Relaxed structures: C4MnNO5

In C4MnNO5, every O atom was replaced by S, Se or Te. Each began in the structure of C4MnNO5, and the atoms and the lattice relaxed within its symmetry.

C4MnNO5 (C2/c), relaxed in rVV10:
{"group": "C2/c", "cell": {"a": 11.46, "b": 6.544, "c": 9.234, "beta": 107.24}, "sites": [["C", "8f", 0.0829, 0.2811, 0.4159], ["C", "8f", 0.1376, 0.156, 0.1822], ["Mn", "4e", 0, 0.1272, 0.25], ["N", "4e", 0, 0.1326, 0.75], ["O", "4e", 0, 0.3116, 0.75], ["O", "8f", 0.1358, 0.3727, 0.5224], ["O", "8f", 0.222, 0.1768, 0.1405]]}

C4MnNO5 (C2/c), relaxed in r2SCAN+D3(BJ):
{"group": "C2/c", "cell": {"a": 11.446, "b": 6.52, "c": 9.218, "beta": 107.57}, "sites": [["C", "8f", 0.0819, 0.2783, 0.414], ["C", "8f", 0.1358, 0.1541, 0.1836], ["Mn", "4e", 0, 0.1254, 0.25], ["N", "4e", 0, 0.1317, 0.75], ["O", "4e", 0, 0.3088, 0.75], ["O", "8f", 0.1345, 0.37, 0.5197], ["O", "8f", 0.2194, 0.1759, 0.1423]]}

C4MnNSe5 (C2/c), relaxed in r2SCAN+D3(BJ):
{"group": "C2/c", "cell": {"a": 12.336, "b": 7.04, "c": 12.55, "beta": 91.49}, "sites": [["C", "8f", 0.0528, 0.1583, 0.1275], ["C", "8f", 0.1257, 0.1602, 0.3046], ["Mn", "4e", 0, 0.0641, 0.25], ["N", "4e", 0, 0.1731, 0.75], ["Se", "4e", 0, 0.4119, 0.75], ["Se", "8f", 0.0998, 0.2581, 0.0158], ["Se", "8f", 0.2406, 0.2617, 0.3522]]}

C4MnNTe5 (C2/c), spin-polarized, unstable to distortion according to a learned potential, relaxed in r2SCAN+D3(BJ) (doubtful):
{"group": "C2/c", "cell": {"a": 11.404, "b": 7.123, "c": 13.51, "beta": 109.4}, "sites": [["C", "8f", 0.0083, 0.2328, 0.3795], ["C", "8f", 0.107, 0.1796, 0.1701], ["Mn", "4e", 0, 0.1041, 0.25], ["N", "4e", 0, 0.1236, 0.75], ["Te", "4e", 0, 0.396, 0.75], ["Te", "8f", 0.093, 0.3449, 0.5299], ["Te", "8f", 0.2345, 0.0846, 0.1004]]}
